Relaxed structures: WPO5

A uniaxial stress strained WPO5 along [010]. Positive strain is tensile. The atoms and the rest of the lattice relaxed, so that the only stress is the imposed one.

WPO5 (Pnma), -1% uniaxial strain along [010], relaxed in PBEsol (VASP):
{"group": "Pnma", "cell": {"a": 11.249, "b": 5.27, "c": 6.676}, "sites": [["O", "4b", 0, 0, 0.5], ["O", "4c", 0.085, 0.75, 0.1716], ["O", "4c", 0.2117, 0.25, 0.5249], ["O", "8d", 0.1274, 0.5095, 0.8557], ["P", "4c", 0.1554, 0.75, 0.9731], ["W", "4c", 0.06, 0.25, 0.6681]]}

WPO5 (Pnma), +1% uniaxial strain along [010], relaxed in PBEsol (VASP):
{"group": "Pnma", "cell": {"a": 11.208, "b": 5.377, "c": 6.608}, "sites": [["O", "4b", 0, 0, 0.5], ["O", "4c", 0.0842, 0.75, 0.1692], ["O", "4c", 0.2117, 0.25, 0.5211], ["O", "8d", 0.1274, 0.5118, 0.8519], ["P", "4c", 0.1548, 0.75, 0.9684], ["W", "4c", 0.0599, 0.25, 0.6662]]}

WPO5 (Pnma), +2% uniaxial strain along [010], relaxed in PBEsol (VASP):
{"group": "Pnma", "cell": {"a": 11.187, "b": 5.43, "c": 6.575}, "sites": [["O", "4b", 0, 0, 0.5], ["O", "4c", 0.0837, 0.75, 0.1679], ["O", "4c", 0.2117, 0.25, 0.5194], ["O", "8d", 0.1274, 0.513, 0.85], ["P", "4c", 0.1545, 0.75, 0.966], ["W", "4c", 0.0599, 0.25, 0.6653]]}

WPO5 (Pnma), +2% uniaxial strain along [010], other dimensions held, relaxed in PBEsol (VASP):
{"group": "Pnma", "cell": {"a": 11.227, "b": 5.43, "c": 6.642}, "sites": [["O", "4b", 0, 0, 0.5], ["O", "4c", 0.0819, 0.75, 0.1657], ["O", "4c", 0.2128, 0.25, 0.5232], ["O", "8d", 0.1275, 0.5136, 0.8499], ["P", "4c", 0.1539, 0.75, 0.9665], ["W", "4c", 0.0601, 0.25, 0.6652]]}
